Computed properties of BaNiC2O6 (R-3m)

The starting structure is a calculated one from the Alexandria database (agm002139590).

How was it computed?
Structure relaxed by r2SCAN in our DFT code. Also run on that structure: the hybrid HSE06 (our DFT code). Relaxed separately: PBEsol (VASP).

Computing times, on virtual CPUs of a shared AMD EPYC server
Method | k-points | One run
r2SCAN (our DFT code) | 8×8×8 | 93 s on 1 CPU
r2SCAN (VASP) | 8×8×8 | not given
PBEsol (VASP) | 8×8×8 | not given
LAK (VASP) | 8×8×8 | not given
r2SCAN-L (VASP) | 8×8×8 | not given
HISS (our DFT code) | 5×5×5 | 61 s on 4 CPUs
HSE06 (our DFT code) | 8×8×8 | 78 s on 12 CPUs
HSE06 (VASP) | 8×8×8 | not given
PBEsol+DMFT (w2dynamics) | 8×8×8 | not given
One run is the wall time to compute the 10-atom cell from scratch, at fixed geometry with those k-points, plus any analysis of its bands, orbitals and charges, which differs between methods. HSE06 (VASP) takes its exact exchange from every second k-point along each axis. DMFT's k-points and times are for primitive cells, which can have fewer atoms, and one run covers its bands and all the iterations of its loop.

A machine-learned potential finds that this structure, once disturbed, distorts and gains at least 10 meV per atom. The formation energy's elemental references include diamond-cubic C. Bulk BaNiC2O6 was computed with parallel spins. At its relaxed geometry under PBEsol, the lower of two antiparallel starts ends about 50 meV per magnetic atom lower, so the moment, gap and stability given are not the ground state's.

What does the calculation predict?
Property | r2SCAN | HSE06 | PBEsol
Band gap (eV) | 2.32 | 4.66 | 0.59
Formation energy (eV/atom) | −1.906 | n/a | −1.717
Spin moment per atom (μB) | 0.20 | 0.20 | 0.20
Volume per atom (Å³) | 12.02 | n/a | 11.79

In r2SCAN the valence edge is mainly Ni d and O p; the conduction edge is mainly Ni d. The hybrid HISS in our DFT code disagrees on the band gap, giving 5.95 eV. The Bethe-Salpeter method HSE06+BSE in the program VASP has no result, as its attraction between an electron and a hole came out nearly as large as the gap, or larger. Dynamical mean-field theory (PBEsol+DMFT in w2dynamics; U = 8.9 eV and J = 0.93 eV on Ni d; a static U of 8 eV on O p) describes the paramagnet at 600 K. Such results depend on U and J, and a gap is typically 0.6 eV off. The paramagnet is an insulator, whose states are 56% Ni d just below the gap and 21% just above. It has a gap of about 5.2 eV and unscreened d moments of up to 1.9 μB.

What is known of its stability?
At 0 K, the machine-learned potential MACE-MPA-0 finds it unstable, with imaginary vibration at the zone centre (down to 94i cm⁻¹).

Where are the atoms?
{"space_group": "R-3m (No. 166, hexagonal axes)", "abc_angstrom": [5.001, 5.001, 16.643], "angles": [90, 90, 120], "sites": [["C", "6c", 0, 0, 0.2397], ["O", "18h", 0.5185, 0.037, 0.0903], ["Ni", "3b", 0, 0, 0.5], ["Ba", "3a", 0, 0, 0]]}